Relaxed structures: In4Se3S

In a sheet of In4Se3S, a fraction x of the Se atoms was replaced by Te. Every composition used one cell of 16 atoms with 6 of these sites, and the atoms and the in-plane lattice relaxed.

A sheet of In4TeSe2S, relaxed in r2SCAN:
16
Lattice="-4.0686 7.0383 0 -4.0686 -7.0383 0 0 0 18.5518" pbc="T T F"
Te -4.071 7.029 6.344
Se -4.066 -0.009 6.629
Se -6.102 3.511 6.644
Se -2.035 3.508 6.637
In -4.069 -4.682 7.878
In -6.084 -1.189 7.868
In -2.053 -1.188 7.88
In -4.068 2.334 7.884
In -4.088 -4.74 10.673
In -6.103 -1.163 10.664
In -2.035 -1.139 10.677
In -4.05 2.298 10.678
S -4.071 -0.014 11.739
S -4.066 7.025 11.736
Se -2.033 3.509 11.91
Te -6.104 3.507 12.197

A sheet of In4TeSe2S, relaxed in PBEsol:
16
Lattice="-4.0266 6.9669 0 -4.0267 -6.967 0 0 0 18.5518" pbc="T T F"
Te -4.029 6.957 6.345
Se -4.025 -0.009 6.616
Se -6.04 3.477 6.635
Se -2.014 3.474 6.626
In -4.028 -4.635 7.889
In -6.02 -1.176 7.882
In -2.033 -1.173 7.893
In -4.025 2.309 7.891
In -4.046 -4.693 10.66
In -6.039 -1.151 10.656
In -2.014 -1.127 10.667
In -4.007 2.273 10.663
S -4.024 6.953 11.749
S -4.029 -0.014 11.753
Se -2.013 3.473 11.919
Te -6.04 3.471 12.192

A sheet of In4TeSe2S, relaxed in HSE06:
16
Lattice="-4.0694 7.041 0 -4.0693 -7.041 0 0 0 18.5518" pbc="T T F"
Te -4.072 7.032 6.358
Se -4.067 -0.008 6.635
Se -2.036 3.51 6.644
Se -6.103 3.512 6.653
In -4.071 -4.682 7.878
In -6.083 -1.191 7.867
In -2.056 -1.188 7.879
In -4.068 2.335 7.883
In -4.09 -4.742 10.675
In -6.103 -1.164 10.665
In -2.036 -1.139 10.679
In -4.048 2.297 10.68
S -4.072 -0.015 11.729
S -4.067 7.027 11.723
Se -2.034 3.511 11.904
Te -6.105 3.508 12.184

A sheet of In8Te3Se3S2, relaxed in r2SCAN:
16
Lattice="-4.1121 7.0903 0 -4.1121 -7.0903 0 0 0 18.5892" pbc="T T F"
Te -4.112 -0.009 6.367
Se -4.112 7.083 6.644
Se -6.169 3.539 6.665
Se -2.055 3.539 6.665
In -4.112 -4.737 7.885
In -6.192 -1.191 7.876
In -2.033 -1.191 7.876
In -4.112 2.379 7.88
In -4.112 -4.799 10.678
In -6.17 -1.143 10.674
In -2.054 -1.143 10.674
In -4.112 2.293 10.671
S -4.112 -0.017 11.719
S -4.112 7.073 11.727
Te -6.167 3.529 12.165
Te -2.057 3.529 12.165

A sheet of In8Te3Se3S2, relaxed in PBEsol:
16
Lattice="-4.0682 7.0186 0 -4.0682 -7.0186 0 0 0 18.5892" pbc="T T F"
Te -4.068 -0.01 6.369
Se -4.068 7.01 6.631
Se -6.103 3.506 6.656
Se -2.033 3.506 6.656
In -4.068 -4.691 7.892
In -6.126 -1.176 7.891
In -2.01 -1.176 7.891
In -4.068 2.354 7.89
In -4.068 -4.753 10.662
In -6.105 -1.13 10.667
In -2.031 -1.13 10.667
In -4.068 2.268 10.658
S -4.068 -0.017 11.735
S -4.068 7.001 11.745
Te -6.102 3.492 12.162
Te -2.035 3.492 12.162

A sheet of In8Te3Se3S2, relaxed in HSE06:
16
Lattice="-4.1112 7.0939 0 -4.1112 -7.0939 0 0 0 18.5892" pbc="T T F"
Te -4.111 -0.008 6.38
Se -6.168 3.541 6.673
Se -2.054 3.541 6.673
Se -4.111 7.088 6.65
In -4.111 -4.74 7.885
In -6.192 -1.191 7.876
In -2.03 -1.191 7.876
In -4.111 2.382 7.879
In -4.111 -4.804 10.68
In -6.169 -1.143 10.676
In -2.053 -1.143 10.676
In -4.111 2.292 10.673
S -4.111 -0.018 11.708
S -4.111 7.076 11.719
Te -6.166 3.532 12.154
Te -2.057 3.532 12.154

A sheet of In8Te5SeS2, relaxed in r2SCAN:
16
Lattice="-4.1879 7.2273 0 -4.1879 -7.2273 0 0 0 18.6639" pbc="T T F"
Te -4.19 -0.009 6.484
Te -2.094 3.611 6.523
Te -4.186 7.218 6.484
Se -6.282 3.61 6.768
In -2.094 -1.233 7.944
In -4.151 -4.815 7.953
In -6.282 -1.191 7.955
In -4.225 2.412 7.953
In -4.18 -4.904 10.744
In -6.282 -1.152 10.748
In -2.094 -1.16 10.743
In -4.196 2.324 10.744
S -4.186 -0.018 11.758
S -4.19 7.21 11.758
Te -6.282 3.598 12.194
Te -2.094 3.594 12.175

A sheet of In8Te5SeS2, relaxed in PBEsol:
16
Lattice="-4.1413 7.1507 0 -4.1413 -7.1507 0 0 0 18.6639" pbc="T T F"
Te -6.212 -3.573 6.526
Te -4.144 -0.011 6.479
Te -4.139 7.14 6.479
Se -2.071 -3.576 6.752
In -4.103 -4.767 7.96
In -6.212 -1.172 7.973
In -2.071 -1.218 7.955
In -4.18 2.384 7.96
In -4.131 -4.855 10.728
In -6.212 -1.137 10.743
In -2.071 -1.147 10.733
In -4.151 2.296 10.728
S -4.138 -0.018 11.777
S -4.145 7.133 11.777
Te -6.212 3.561 12.191
Te -2.071 3.553 12.169

A sheet of In8Te5SeS2, relaxed in HSE06:
16
Lattice="-4.1853 7.2269 0 -4.1853 -7.2269 0 0 0 18.6639" pbc="T T F"
Te -4.187 -0.008 6.493
Te -2.093 3.611 6.533
Te -4.184 7.219 6.493
Se -6.278 3.611 6.773
In -2.093 -1.234 7.943
In -4.147 -4.814 7.953
In -6.278 -1.191 7.954
In -4.223 2.413 7.953
In -4.177 -4.905 10.746
In -6.278 -1.152 10.749
In -2.093 -1.16 10.744
In -4.194 2.322 10.746
S -4.183 -0.018 11.748
S -4.188 7.209 11.748
Te -6.278 3.6 12.186
Te -2.093 3.595 12.165

A sheet of In4Te3S, relaxed in r2SCAN:
16
Lattice="-4.2276 7.299 0 -4.2276 -7.299 0 0 0 18.7012" pbc="T T F"
Te -4.228 -0.007 6.532
Te -4.228 7.292 6.532
Te -6.341 3.646 6.577
Te -2.114 3.646 6.577
In -4.228 -4.886 7.994
In -6.341 -1.2 7.98
In -2.114 -1.2 7.98
In -4.228 2.413 7.994
In -4.228 -4.963 10.782
In -6.341 -1.159 10.778
In -2.114 -1.159 10.778
In -4.228 2.336 10.782
S -4.228 -0.02 11.779
S -4.228 7.279 11.779
Te -6.341 3.634 12.189
Te -2.114 3.634 12.189

A sheet of In4Te3S, relaxed in PBEsol:
16
Lattice="-4.1796 7.22 0 -4.1796 -7.22 0 0 0 18.7012" pbc="T T F"
Te -4.18 -0.008 6.523
Te -4.18 7.212 6.523
Te -2.09 -3.61 6.577
Te -2.09 3.61 6.577
In -4.18 -4.837 8.002
In -6.269 -1.181 7.993
In -2.09 -1.181 7.993
In -4.18 2.383 8.002
In -4.18 -4.914 10.767
In -6.269 -1.143 10.768
In -2.09 -1.143 10.768
In -4.18 2.306 10.767
S -4.18 -0.022 11.799
S -4.18 7.198 11.799
Te -6.269 3.595 12.183
Te -2.09 3.595 12.183

A sheet of In4Te3S, relaxed in HSE06:
16
Lattice="-4.2239 7.2965 0 -4.2239 -7.2965 0 0 0 18.7012" pbc="T T F"
Te -4.224 -0.006 6.54
Te -4.224 7.29 6.54
Te -6.336 3.645 6.586
Te -2.112 3.645 6.586
In -4.224 -4.884 7.993
In -6.336 -1.199 7.979
In -2.112 -1.199 7.979
In -4.224 2.413 7.993
In -4.224 -4.963 10.784
In -6.336 -1.159 10.779
In -2.112 -1.159 10.779
In -4.224 2.334 10.784
S -4.224 -0.021 11.769
S -4.224 7.276 11.769
Te -6.336 3.634 12.181
Te -2.112 3.634 12.181
